Relaxed structures: K3AuO

Hydrostatic pressure was applied to K3AuO. The atoms and the lattice relaxed at each pressure.

K3AuO (Pm-3m), relaxed in r2SCAN (VASP):
{"group": "Pm-3m", "cell": {"a": 5.229}, "sites": [["Au", "1a", 0, 0, 0], ["K", "3c", 0, 0.5, 0.5], ["O", "1b", 0.5, 0.5, 0.5]]}

K3AuO (Pm-3m), relaxed in PBE (ABINIT):
{"group": "Pm-3m", "cell": {"a": 5.322}, "sites": [["Au", "1a", 0, 0, 0], ["K", "3c", 0, 0.5, 0.5], ["O", "1b", 0.5, 0.5, 0.5]]}

K3AuO (Pm-3m), at 1.5 GPa, relaxed in r2SCAN (VASP):
{"group": "Pm-3m", "cell": {"a": 5.126}, "sites": [["Au", "1a", 0, 0, 0], ["K", "3c", 0, 0.5, 0.5], ["O", "1b", 0.5, 0.5, 0.5]]}

K3AuO (Pm-3m), at 1.5 GPa, relaxed in PBEsol (VASP):
{"group": "Pm-3m", "cell": {"a": 5.1}, "sites": [["Au", "1a", 0, 0, 0], ["K", "3c", 0, 0.5, 0.5], ["O", "1b", 0.5, 0.5, 0.5]]}

K3AuO (Pm-3m), at 1.5 GPa, relaxed in PBE (ABINIT):
{"group": "Pm-3m", "cell": {"a": 5.203}, "sites": [["Au", "1a", 0, 0, 0], ["K", "3c", 0, 0.5, 0.5], ["O", "1b", 0.5, 0.5, 0.5]]}

K3AuO (Pm-3m), at 3 GPa, relaxed in r2SCAN (VASP):
{"group": "Pm-3m", "cell": {"a": 5.046}, "sites": [["Au", "1a", 0, 0, 0], ["K", "3c", 0, 0.5, 0.5], ["O", "1b", 0.5, 0.5, 0.5]]}

K3AuO (Pm-3m), at 3 GPa, relaxed in PBEsol (VASP):
{"group": "Pm-3m", "cell": {"a": 5.018}, "sites": [["Au", "1a", 0, 0, 0], ["K", "3c", 0, 0.5, 0.5], ["O", "1b", 0.5, 0.5, 0.5]]}

K3AuO (Pm-3m), at 3 GPa, relaxed in PBE (ABINIT):
{"group": "Pm-3m", "cell": {"a": 5.111}, "sites": [["Au", "1a", 0, 0, 0], ["K", "3c", 0, 0.5, 0.5], ["O", "1b", 0.5, 0.5, 0.5]]}

K3AuO (Pm-3m), at 4.5 GPa, relaxed in r2SCAN (VASP):
{"group": "Pm-3m", "cell": {"a": 4.98}, "sites": [["Au", "1a", 0, 0, 0], ["K", "3c", 0, 0.5, 0.5], ["O", "1b", 0.5, 0.5, 0.5]]}

K3AuO (Pm-3m), at 4.5 GPa, relaxed in PBEsol (VASP):
{"group": "Pm-3m", "cell": {"a": 4.951}, "sites": [["Au", "1a", 0, 0, 0], ["K", "3c", 0, 0.5, 0.5], ["O", "1b", 0.5, 0.5, 0.5]]}

K3AuO (Pm-3m), at 4.5 GPa, relaxed in PBE (ABINIT):
{"group": "Pm-3m", "cell": {"a": 5.036}, "sites": [["Au", "1a", 0, 0, 0], ["K", "3c", 0, 0.5, 0.5], ["O", "1b", 0.5, 0.5, 0.5]]}
